Relaxed structures: Cu3NbS3Se

In Cu3NbS3Se, one Cu atom in 12 was replaced by Mg or Co. All runs used one cell of 32 atoms, in which the atoms and the lattice relaxed.

Mg substituting for Cu in Cu3NbS3Se (R3m), 1 in 12, spin-polarized, relaxed in r2SCAN:
32
Lattice="-0.0997 0.0576 9.4831 -7.9836 -4.4839 3.2172 7.9925 -4.6144 3.0487" pbc="T T T"
Nb 0.092 -0.053 1.542
Cu -0.013 -2.349 3.109
S 6.165 -3.559 3.797
S 1.875 -3.472 3.958
S -6.032 -3.389 3.997
S -1.903 -3.449 3.989
Se 0.056 -0.032 4.024
Nb -0.015 -4.543 4.756
Mg 5.923 -3.42 6.233
Cu 0.065 -6.86 6.268
Cu -2.076 -3.353 6.329
Cu -5.956 -3.299 6.327
Cu 1.944 -3.329 6.291
S 3.849 -4.404 7.15
S 1.961 -1.132 7.116
Se -0.041 -4.539 7.195
S -4.04 -4.372 7.175
Nb 3.821 -2.206 7.974
Cu -4.128 -4.503 9.509
Cu 3.929 -4.549 9.475
Cu -2.01 -1.111 9.485
Cu 1.876 -1.083 9.461
S 5.823 -5.752 10.204
S 2.044 -5.726 10.255
S -0.072 -2.18 10.263
S -2.245 -5.615 10.367
Se 3.892 -2.247 10.412
Nb 3.936 -6.814 11.022
Cu 1.874 -5.624 12.595
Cu -2.08 -5.613 12.692
S -0.091 -6.65 13.422
Se 3.919 -6.793 13.461

Mg substituting for Cu in Cu3NbS3Se (R3m), 1 in 12, spin-polarized, relaxed in PBEsol:
32
Lattice="-0.0932 0.0538 9.352 -7.8873 -4.436 3.1697 7.896 -4.5588 3.0125" pbc="T T T"
Nb 0.085 -0.049 1.527
Cu -0.004 -2.327 3.062
S 6.083 -3.512 3.713
S -5.945 -3.352 3.928
S -1.896 -3.396 3.924
S 1.875 -3.425 3.894
Se 0.088 -0.051 3.997
Nb -0.013 -4.492 4.693
Cu 0.071 -6.787 6.179
Mg 5.852 -3.379 6.158
Cu -5.875 -3.269 6.231
Cu -2.047 -3.315 6.242
Cu 1.916 -3.289 6.212
S 1.925 -1.111 7.012
Se -0.043 -4.491 7.129
S 3.778 -4.38 7.057
S -3.983 -4.347 7.064
Nb 3.783 -2.184 7.864
Cu -1.975 -1.104 9.349
Cu 1.856 -1.071 9.334
Cu -4.081 -4.451 9.381
Cu 3.879 -4.494 9.353
S 2.001 -5.655 10.106
S 5.775 -5.675 10.053
S -0.061 -2.17 10.11
S -2.205 -5.517 10.226
Se 3.844 -2.219 10.296
Nb 3.893 -6.737 10.875
Cu 1.856 -5.564 12.424
Cu -2.056 -5.548 12.523
S -0.085 -6.599 13.222
Se 3.877 -6.712 13.312

Co substituting for Cu in Cu3NbS3Se (R3m), 1 in 12, spin-polarized, relaxed in r2SCAN:
32
Lattice="-0.0047 0.0027 9.4438 -7.8629 -4.5585 3.1506 7.8419 -4.5275 3.1426" pbc="T T T"
Cu -0.04 -2.275 3.189
S 5.971 -3.447 3.886
S -5.972 -3.478 4.004
S -1.899 -3.47 3.974
S 1.863 -3.418 3.979
Nb -0.004 -4.533 4.766
Nb 7.833 -4.523 4.764
Co 5.747 -3.318 6.15
Cu 0.032 -6.855 6.282
Cu -2.029 -3.427 6.302
Cu 2 -3.368 6.303
S -3.972 -4.463 7.129
S 3.938 -4.435 7.093
S -2.049 -1.225 7.111
Se -0.001 -4.549 7.203
Se 7.736 -4.466 7.202
S 2.051 -1.184 7.159
Nb -3.939 -2.289 7.917
Nb 3.939 -2.274 7.937
Cu 3.928 -4.593 9.439
Cu -1.91 -1.158 9.432
Cu 1.929 -7.913 9.482
Cu -3.946 -4.606 9.454
Cu 1.943 -1.122 9.491
S -2.053 -5.751 10.244
S 2.035 -5.707 10.267
S 0.005 -2.175 10.297
Se -3.924 -2.283 10.354
Se 3.953 -2.282 10.374
Cu -1.921 -5.664 12.59
Cu 1.933 -5.615 12.595
S 0.016 -6.699 13.404

Co substituting for Cu in Cu3NbS3Se (R3m), 1 in 12, spin-polarized, relaxed in PBEsol:
32
Lattice="-0.0047 0.0027 9.3051 -7.7648 -4.5013 3.1044 7.7442 -4.4711 3.0964" pbc="T T T"
Cu -0.042 -2.251 3.136
S -5.882 -3.418 3.924
S -1.894 -3.417 3.899
S 1.856 -3.368 3.9
S 5.861 -3.384 3.891
Nb -0.005 -4.478 4.697
Nb 7.739 -4.468 4.693
Co 5.708 -3.296 6.113
Cu 0.006 -6.766 6.203
Cu -1.999 -3.374 6.208
Cu 1.989 -3.333 6.2
S -3.92 -4.424 7.004
S 3.932 -4.389 6.961
S -2.005 -1.189 7.003
S 2.006 -1.158 7.027
Se 0.007 -4.485 7.129
Se 7.613 -4.395 7.124
Nb -3.889 -2.258 7.801
Nb 3.885 -2.243 7.821
Cu 1.908 -7.81 9.337
Cu -3.884 -4.557 9.304
Cu 3.881 -4.534 9.295
Cu -1.902 -1.124 9.307
Cu 1.912 -1.104 9.339
S -1.998 -5.712 10.066
S 1.992 -5.624 10.1
S -0.001 -2.169 10.125
Se -3.877 -2.264 10.233
Se 3.897 -2.25 10.254
Cu -1.897 -5.596 12.399
Cu 1.902 -5.554 12.409
S 0.006 -6.641 13.204
